Relaxed structures: CaY3Pt8

One point defect at a time was put into CaY3Pt8: Y vacancy (next to 12 Pt and 4 Y); Y-on-Pt antisite (site 4 of 4). The perfect cell has 36 atoms. Its lattice was held, and the atoms relaxed.

A neutral Y vacancy (next to 12 Pt and 4 Y) in CaY3Pt8 (P3m1), 36-atom cell, relaxed in r2SCAN:
{"group": "P31m", "cell": {"a": 9.391, "c": 8.825}, "sites": [["Ca", "3c", 0, 0.3307, 0.0099], ["Pt", "3c", 0, 0.4962, 0.6857], ["Pt", "3c", 0, 0.66, 0.9383], ["Pt", "3c", 0, 0.6602, 0.4389], ["Pt", "3c", 0, 0.8358, 0.178], ["Pt", "6d", 0.1694, 0.6671, 0.1922], ["Pt", "6d", 0.1695, 0.3417, 0.6903], ["Y", "1a", 0, 0, 0.8245], ["Y", "2b", "1/3", "2/3", 0.4906], ["Y", "2b", "1/3", "2/3", 0.8749], ["Y", "3c", 0, 0.2754, 0.3921]]}

A neutral Y vacancy (next to 12 Pt and 4 Y) in CaY3Pt8 (P3m1), 36-atom cell, relaxed in PBEsol:
{"group": "P31m", "cell": {"a": 9.327, "c": 8.764}, "sites": [["Ca", "3c", 0, 0.6697, 0.0087], ["Pt", "3c", 0, 0.1644, 0.1809], ["Pt", "3c", 0, 0.3375, 0.9385], ["Pt", "3c", 0, 0.3397, 0.439], ["Pt", "3c", 0, 0.5033, 0.6872], ["Pt", "6d", 0.1688, 0.503, 0.192], ["Pt", "6d", 0.169, 0.828, 0.6894], ["Y", "1a", 0, 0, 0.8264], ["Y", "2b", "1/3", "2/3", 0.4929], ["Y", "2b", "1/3", "2/3", 0.8749], ["Y", "3c", 0, 0.7164, 0.3888]]}

A neutral Y-on-Pt antisite (site 4 of 4) in CaY3Pt8 (P3m1), 36-atom cell, relaxed in r2SCAN:
36
Lattice="0 0 -8.8248 0 -9.3913 0 -8.1331 4.6957 0" pbc="T T T"
Ca -5.376 -0.026 -8.733
Pt -4.033 -2.351 -7.183
Pt -8.114 -0.037 -7.225
Pt -2.692 -0.027 -7.183
Pt -6.736 2.349 -7.225
Pt -1.317 -7.068 -7.106
Pt -4.049 -7.028 -7.095
Pt -5.382 -4.716 -7.106
Pt -6.783 -2.371 -7.095
Pt -1.368 -2.341 -7.038
Y -2.649 -4.665 -5.626
Y -5.399 -0.013 -5.63
Y -8.129 4.627 -5.626
Pt -7.891 1.426 -4.999
Pt -5.344 -3.089 -4.921
Pt -2.707 1.477 -4.921
Y -0.05 -6.401 -4.432
Y -5.326 -6.148 -4.432
Y -2.768 -1.532 -4.406
Pt -1.506 -3.833 -2.967
Pt -0.144 -1.475 -2.967
Pt -2.7 -6.211 -2.792
Pt -6.815 -3.948 -2.792
Pt -1.329 -8.523 -2.662
Pt -4.128 -3.979 -2.662
Pt -5.518 -1.544 -2.721
Y -6.847 0.822 -2.65
Pt -4.133 0.855 -2.721
Y -2.746 -1.545 -1.08
Y -0.059 -6.458 -0.95
Y -5.281 -6.111 -0.95
Pt -2.766 -7.778 -0.516
Pt -5.491 -3.107 -0.516
Pt -0.078 -3.085 -0.53
Ca -2.619 -4.654 -0.018
Ca -8.123 4.595 -0.018

A neutral Y-on-Pt antisite (site 4 of 4) in CaY3Pt8 (P3m1), 36-atom cell, relaxed in PBEsol:
36
Lattice="0 0 -8.764 0 -9.3267 0 -8.0772 4.6634 0" pbc="T T T"
Ca -5.343 -0.024 -8.676
Pt -8.059 -0.033 -7.16
Pt -6.693 2.332 -7.16
Pt -4.029 -6.98 -7.064
Pt -1.311 -7.013 -7.07
Pt -5.352 -4.685 -7.07
Pt -6.739 -2.347 -7.064
Pt -4.009 -2.332 -7.117
Pt -2.678 -0.026 -7.117
Pt -1.361 -2.323 -7.004
Y -2.636 -4.637 -5.583
Y -5.36 -0.015 -5.598
Y -8.072 4.602 -5.583
Pt -7.876 1.439 -4.954
Pt -5.344 -3.079 -4.896
Pt -2.699 1.504 -4.896
Y -0.05 -6.349 -4.402
Y -5.296 -6.109 -4.402
Y -2.736 -1.529 -4.359
Pt -1.474 -3.823 -2.893
Pt -0.119 -1.475 -2.893
Pt -2.689 -6.174 -2.756
Pt -6.767 -3.912 -2.756
Pt -1.318 -8.471 -2.676
Pt -4.093 -3.95 -2.676
Pt -5.449 -1.539 -2.716
Pt -4.084 0.826 -2.716
Y -6.776 0.803 -2.646
Y -2.725 -1.535 -1.069
Y -0.065 -6.393 -0.965
Y -5.266 -6.074 -0.965
Pt -2.737 -7.744 -0.519
Pt -5.432 -3.084 -0.519
Pt -0.061 -3.074 -0.528
Ca -2.618 -4.624 -0.006
Ca -8.074 4.579 -0.006
